PdMn7 (Fm-3m)

This crystal was modelled from PdCu7 (Fm-3m) by replacing Cu by Mn.

How was it computed?
The geometry is from r2SCAN (our DFT code, 500 eV cutoff) under symmetry constraints. Single-point runs followed with LDA+SOC (VASP). Values from the hybrid HSE06 (our DFT code) and PBEsol (our DFT code) follow a separate relaxation.

Computing times, on virtual CPUs of a shared AMD EPYC server
Method | k-points | One run
r2SCAN (our DFT code) | 9×9×9 | 1.7 min on 1 CPU
PBEsol (our DFT code) | 9×9×9 | 49 s on 1 CPU
LDA+SOC (VASP) | 9×9×9 | not given
MS-PBEl (VASP) | 9×9×9 | not given
r2SCAN (our DFT code, second run) | 9×9×9 | 71 s on 2 CPUs
HSE06 (our DFT code) | 7×7×7 | 45 s on 16 CPUs
HISS (our DFT code) | 7×7×7 | 42 s on 16 CPUs
One run is the wall time to compute the 8-atom cell from scratch, at fixed geometry with those k-points, plus any analysis of its bands, orbitals and charges, which differs between methods.

r2SCAN tends to overstate a metal's moments. The formation energy's elemental references include antiferromagnetic fcc Mn. HSE06 tends to make a metal's bands too wide and its moments too large, so a GGA is often nearer to measurement. The density of states is a broadened average over interpolated bands, and can be 20% or more from the value at the Fermi level itself. The spins were started parallel, and another order may lie lower.

Where are the atoms?
The crystal is cubic (Fm-3m). Its primitive cell in fractional coordinates:
a, b, c = 5.539, 5.539, 5.539 Å; α, β, γ = 60°, 60°, 60°
Mn 0.5 0.5 0.5
Mn 0.5 0 0
Mn 0.5 0 0.5
Mn 0 0.5 0.5
Mn 0 0.5 0
Mn 0.5 0.5 0
Mn 0 0 0.5
Pd 0 0 0

What does the calculation predict?
Property | Method and value
Formation energy (eV/atom) | PBEsol gives 0.098
Spin moment per atom (μB) | HSE06 gives 3.78, PBEsol gives 0.13, LDA+SOC gives 2.57
Volume per atom (Å³) | PBEsol gives 10.98
Density of states at E_F (states/eV per atom) | HSE06 gives 0.61, PBEsol gives 1.44, LDA+SOC gives 2.45

The machine-learned potential MACE-MPA-0 disagrees on the volume per atom, giving 12.37 Å³.

What is known of its stability?
At 0 K, r2SCAN finds a vibration that is very soft or unstable, though HSE06 finds no imaginary vibration at the zone centre.